Relaxed structures: CsBrF

In CsBrF, every Cs atom was replaced by Li or Na. Each began in the structure of CsBrF, and the atoms and the lattice relaxed within its symmetry.

CsBrF (I4/mmm), relaxed in PBEsol (VASP):
{"group": "I4/mmm", "cell": {"a": 4.279, "c": 19.602}, "sites": [["Br", "4e", 0, 0, 0.0612], ["Cs", "4e", 0, 0, 0.3321], ["F", "4e", 0, 0, 0.1845]]}

LiBrF (I4/mmm), unstable to distortion according to a learned potential, relaxed in PBEsol (VASP):
{"group": "I4/mmm", "cell": {"a": 3.351, "c": 18.197}, "sites": [["Br", "4e", 0, 0, 0.0638], ["F", "4e", 0, 0, 0.2019], ["Li", "4e", 0, 0, 0.3025]]}

NaBrF (I4/mmm), unstable to distortion according to a learned potential, relaxed in PBEsol (VASP):
{"group": "I4/mmm", "cell": {"a": 3.501, "c": 18.692}, "sites": [["Br", "4e", 0, 0, 0.0629], ["F", "4e", 0, 0, 0.1946], ["Na", "4e", 0, 0, 0.3157]]}
